Relaxed structures: NbVF6

In NbVF6, every F atom was replaced by Cl or Br. Each began in the structure of NbVF6, and the atoms and the lattice relaxed within its symmetry.

NbVF6 (Fm-3m), spin-polarized, not the ground state, relaxed in PBEsol (Quantum ESPRESSO):
{"group": "Fm-3m", "cell": {"a": 7.957}, "sites": [["F", "24e", 0, 0, 0.2496], ["Nb", "4a", 0, 0, 0], ["V", "4b", 0, 0, 0.5]]}

NbVF6 (Fm-3m), spin-polarized, not the ground state, relaxed in LDA+U (GPAW):
{"group": "Fm-3m", "cell": {"a": 7.944}, "sites": [["F", "24e", 0, 0, 0.245], ["Nb", "4a", 0, 0, 0], ["V", "4b", 0, 0, 0.5]]}

NbVF6 (Fm-3m), spin-polarized, not the ground state, relaxed in MS0 (VASP):
{"group": "Fm-3m", "cell": {"a": 8.049}, "sites": [["F", "24e", 0, 0, 0.2463], ["Nb", "4a", 0, 0, 0], ["V", "4b", 0, 0, 0.5]]}

NbVCl6 (Fm-3m), spin-polarized, unstable to distortion according to a learned potential, relaxed in PBEsol (Quantum ESPRESSO):
{"group": "Fm-3m", "cell": {"a": 9.521}, "sites": [["Cl", "24e", 0, 0, 0.2505], ["Nb", "4a", 0, 0, 0], ["V", "4b", 0, 0, 0.5]]}

NbVCl6 (Fm-3m), spin-polarized, unstable to distortion according to a learned potential, relaxed in LDA+U (GPAW):
{"group": "Fm-3m", "cell": {"a": 9.564}, "sites": [["Cl", "24e", 0, 0, 0.2469], ["Nb", "4a", 0, 0, 0], ["V", "4b", 0, 0, 0.5]]}

NbVCl6 (Fm-3m), spin-polarized, unstable to distortion according to a learned potential, relaxed in MS0 (VASP):
{"group": "Fm-3m", "cell": {"a": 9.747}, "sites": [["Cl", "24e", 0, 0, 0.2466], ["Nb", "4a", 0, 0, 0], ["V", "4b", 0, 0, 0.5]]}

NbVBr6 (Fm-3m), spin-polarized, unstable to distortion according to a learned potential, relaxed in PBEsol (Quantum ESPRESSO):
{"group": "Fm-3m", "cell": {"a": 10.151}, "sites": [["Br", "24e", 0, 0, 0.2502], ["Nb", "4a", 0, 0, 0], ["V", "4b", 0, 0, 0.5]]}

NbVBr6 (Fm-3m), spin-polarized, unstable to distortion according to a learned potential, relaxed in LDA+U (GPAW):
{"group": "Fm-3m", "cell": {"a": 10.185}, "sites": [["Br", "24e", 0, 0, 0.247], ["Nb", "4a", 0, 0, 0], ["V", "4b", 0, 0, 0.5]]}

NbVBr6 (Fm-3m), spin-polarized, unstable to distortion according to a learned potential, relaxed in MS0 (VASP):
{"group": "Fm-3m", "cell": {"a": 10.394}, "sites": [["Br", "24e", 0, 0, 0.2465], ["Nb", "4a", 0, 0, 0], ["V", "4b", 0, 0, 0.5]]}
